Relaxed structures: Ca3Ga8

In Ca3Ga8, every Ca atom was replaced by Y, Cd or Pb. Each began in the structure of Ca3Ga8, and the atoms and the lattice relaxed within its symmetry.

Ca3Ga8 (Immm), relaxed in r2SCAN+rVV10:
{"group": "Immm", "cell": {"a": 4.253, "b": 4.263, "c": 25.421}, "sites": [["Ca", "2a", 0, 0, 0], ["Ca", "4j", 0, 0.5, 0.3542], ["Ga", "4i", 0, 0, 0.2504], ["Ga", "4i", 0, 0, 0.4518], ["Ga", "4j", 0, 0.5, 0.0947], ["Ga", "4j", 0, 0.5, 0.191]]}

Y3Ga8 (Immm), relaxed in PBEsol (doubtful: the result may have an error that comes from the set-up or the analysis):
{"group": "Immm", "cell": {"a": 4.061, "b": 4.209, "c": 24.94}, "sites": [["Ga", "4i", 0, 0, 0.2517], ["Ga", "4i", 0, 0, 0.452], ["Ga", "4j", 0, 0.5, 0.3102], ["Ga", "4j", 0, 0.5, 0.4059], ["Y", "2a", 0, 0, 0], ["Y", "4j", 0, 0.5, 0.1444]]}

Y3Ga8 (Immm), relaxed in r2SCAN+rVV10:
{"group": "Immm", "cell": {"a": 4.127, "b": 4.201, "c": 24.924}, "sites": [["Ga", "4i", 0, 0, 0.2509], ["Ga", "4i", 0, 0, 0.452], ["Ga", "4j", 0, 0.5, 0.3095], ["Ga", "4j", 0, 0.5, 0.4054], ["Y", "2a", 0, 0, 0], ["Y", "4j", 0, 0.5, 0.1439]]}

Cd3Ga8 (Immm), unstable to distortion according to a learned potential, relaxed in PBEsol (doubtful: it relaxed to a cell whose proportions differ from the given one's by over 8%):
{"group": "Immm", "cell": {"a": 3.761, "b": 4.324, "c": 26.84}, "sites": [["Cd", "2a", 0, 0, 0], ["Cd", "4j", 0, 0.5, 0.14], ["Ga", "4i", 0, 0, 0.2586], ["Ga", "4i", 0, 0, 0.4535], ["Ga", "4j", 0, 0.5, 0.3137], ["Ga", "4j", 0, 0.5, 0.4068]]}

Cd3Ga8 (Immm), unstable to distortion according to a learned potential, relaxed in r2SCAN+rVV10:
{"group": "Immm", "cell": {"a": 3.944, "b": 4.223, "c": 26.372}, "sites": [["Cd", "2a", 0, 0, 0], ["Cd", "4j", 0, 0.5, 0.1382], ["Ga", "4i", 0, 0, 0.2548], ["Ga", "4i", 0, 0, 0.4535], ["Ga", "4j", 0, 0.5, 0.3121], ["Ga", "4j", 0, 0.5, 0.4053]]}

Pb3Ga8 (Immm), unstable to distortion according to a learned potential, relaxed in PBEsol (doubtful: the result may have an error that comes from the set-up or the analysis):
{"group": "Immm", "cell": {"a": 4.223, "b": 4.348, "c": 26.248}, "sites": [["Ga", "4i", 0, 0, 0.2522], ["Ga", "4i", 0, 0, 0.4525], ["Ga", "4j", 0, 0.5, 0.3095], ["Ga", "4j", 0, 0.5, 0.4044], ["Pb", "2a", 0, 0, 0], ["Pb", "4j", 0, 0.5, 0.1384]]}

Pb3Ga8 (Immm), unstable to distortion according to a learned potential, relaxed in r2SCAN+rVV10:
{"group": "Immm", "cell": {"a": 4.271, "b": 4.343, "c": 26.173}, "sites": [["Ga", "4i", 0, 0, 0.2501], ["Ga", "4i", 0, 0, 0.4527], ["Ga", "4j", 0, 0.5, 0.0967], ["Ga", "4j", 0, 0.5, 0.1916], ["Pb", "2a", 0, 0, 0], ["Pb", "4j", 0, 0.5, 0.3638]]}

Y3Ga8 (Immm), held on the lattice of Ca3Ga8, relaxed in r2SCAN:
{"group": "Immm", "cell": {"a": 4.267, "b": 4.295, "c": 25.489}, "sites": [["Ga", "4i", 0, 0, 0.2497], ["Ga", "4i", 0, 0, 0.4521], ["Ga", "4j", 0, 0.5, 0.095], ["Ga", "4j", 0, 0.5, 0.191], ["Y", "2a", 0, 0, 0], ["Y", "4j", 0, 0.5, 0.3574]]}

Y3Ga8 (Immm), held on the lattice of Ca3Ga8, relaxed in PBEsol (doubtful: the result may have an error that comes from the set-up or the analysis):
{"group": "Immm", "cell": {"a": 4.214, "b": 4.259, "c": 25.472}, "sites": [["Ga", "4i", 0, 0, 0.2507], ["Ga", "4i", 0, 0, 0.4522], ["Ga", "4j", 0, 0.5, 0.3098], ["Ga", "4j", 0, 0.5, 0.4055], ["Y", "2a", 0, 0, 0], ["Y", "4j", 0, 0.5, 0.1434]]}

Y3Ga8 (Immm), held on the lattice of Ca3Ga8, relaxed in r2SCAN+rVV10:
{"group": "Immm", "cell": {"a": 4.254, "b": 4.262, "c": 25.421}, "sites": [["Ga", "4i", 0, 0, 0.25], ["Ga", "4i", 0, 0, 0.4521], ["Ga", "4j", 0, 0.5, 0.095], ["Ga", "4j", 0, 0.5, 0.1908], ["Y", "2a", 0, 0, 0], ["Y", "4j", 0, 0.5, 0.3571]]}
